Relaxed structures: Cu3Ag3Sn2

Hydrostatic pressure was applied to Cu3Ag3Sn2. The atoms and the lattice relaxed at each pressure.

Cu3Ag3Sn2 (P4mm), unstable to distortion according to a learned potential, relaxed in PBE:
{"group": "P4mm", "cell": {"a": 3.338, "c": 12.484}, "sites": [["Ag", "1a", 0, 0, 0.0066], ["Ag", "1a", 0, 0, 0.482], ["Ag", "1b", 0.5, 0.5, 0.6128], ["Cu", "1b", 0.5, 0.5, 0.1167], ["Cu", "1b", 0.5, 0.5, 0.3722], ["Cu", "1b", 0.5, 0.5, 0.8975], ["Sn", "1a", 0, 0, 0.2451], ["Sn", "1a", 0, 0, 0.7671]]}

Cu3Ag3Sn2 (P4mm), at 2.5 GPa, relaxed in PBE:
{"group": "P4mm", "cell": {"a": 3.311, "c": 12.338}, "sites": [["Ag", "1a", 0, 0, 0.0063], ["Ag", "1a", 0, 0, 0.4826], ["Ag", "1b", 0.5, 0.5, 0.6139], ["Cu", "1b", 0.5, 0.5, 0.1176], ["Cu", "1b", 0.5, 0.5, 0.3716], ["Cu", "1b", 0.5, 0.5, 0.8963], ["Sn", "1a", 0, 0, 0.2452], ["Sn", "1a", 0, 0, 0.7664]]}

Cu3Ag3Sn2 (P4mm), at 5 GPa, relaxed in PBE:
{"group": "P4mm", "cell": {"a": 3.289, "c": 12.213}, "sites": [["Ag", "1a", 0, 0, 0.0061], ["Ag", "1a", 0, 0, 0.4831], ["Ag", "1b", 0.5, 0.5, 0.6147], ["Cu", "1b", 0.5, 0.5, 0.1183], ["Cu", "1b", 0.5, 0.5, 0.3712], ["Cu", "1b", 0.5, 0.5, 0.8953], ["Sn", "1a", 0, 0, 0.2454], ["Sn", "1a", 0, 0, 0.7659]]}

Cu3Ag3Sn2 (P4mm), at 10 GPa, relaxed in PBE:
{"group": "P4mm", "cell": {"a": 3.25, "c": 12.01}, "sites": [["Ag", "1a", 0, 0, 0.0058], ["Ag", "1a", 0, 0, 0.4838], ["Ag", "1b", 0.5, 0.5, 0.6159], ["Cu", "1b", 0.5, 0.5, 0.1193], ["Cu", "1b", 0.5, 0.5, 0.3706], ["Cu", "1b", 0.5, 0.5, 0.8938], ["Sn", "1a", 0, 0, 0.2455], ["Sn", "1a", 0, 0, 0.7652]]}
